Crystal record: Ni6Pd2Sn3Sb (Pmm2)

Ni6Pd2Sn3Sb was derived from Ni6In2Sn3Sb (Pmm2; itself made from Ni2InSn by substitution) by replacing In by Pd.

r2SCAN: meta-GGA DFT (our DFT code), gave the structure
HSE06: hybrid DFT (our DFT code), relaxed for itself
PBEsol: plane-wave DFT (our DFT code), relaxed for itself

Computing times, on virtual CPUs of a shared AMD EPYC server
Method | k-points | One run
r2SCAN (our DFT code) | 7×6×4 | 3 min on 1 CPU
PBEsol (our DFT code) | 7×6×4 | 93 s on 1 CPU
r2SCAN+rVV10 (VASP) | 7×6×4 | not given
HSE06 (our DFT code) | 7×6×4 | 4.1 min on 8 CPUs
One run is the wall time to compute the 12-atom cell from scratch, at fixed geometry with those k-points, plus any analysis of its bands, orbitals and charges, which differs between methods.

The properties listed below are for a state with no moment on Ni. HSE06 tends to make a metal's bands too wide and its moments too large, so a GGA is often nearer to measurement. The density of states is a broadened average over interpolated bands, and can be 20% or more from the value at the Fermi level itself.

The crystal is orthorhombic (Pmm2). Its primitive cell in POSCAR format:
Ni6Pd2Sn3Sb
1.0
4.3319 0 0
0 5.0744 0
0 0 8.7704
Ni Pd Sn Sb
6 2 3 1
Direct
0 0.5 0.4993
0 0 0.9996
0 0.7496 0.2504
0 0.2491 0.7505
0 0.2504 0.2504
0 0.7509 0.7505
0.5 0.5 0.3315
0.5 0 0.834
0.5 0.5 0.6658
0 0.5 0.9987
0 0 0.5019
0.5 0 0.1673

Property | r2SCAN | HSE06 | PBEsol
Formation energy (eV/atom) | −0.124 | −0.182 | −0.193
Volume per atom (Å³) | 16.07 | 15.98 | 15.83
Bulk modulus (GPa) | 140 | n/a | 145
Density of states within 0.4 eV of E_F (states/eV per atom) | 0.62 | 0.43 | 0.65
Shear modulus (GPa) | 44 | n/a | 46
Debye temperature from elasticity (K) | 293 | n/a | 300

It has no band gap in r2SCAN. It has none in HSE06 either. VdW-DF2 in the program VASP disagrees on the volume per atom, giving 18.32 Å³.

At 0 K, PBEsol finds no imaginary vibration at the zone centre, though the machine-learned potential PET-OMat-S finds it unstable, with imaginary vibration in a supercell of 48 atoms (down to 31i cm⁻¹).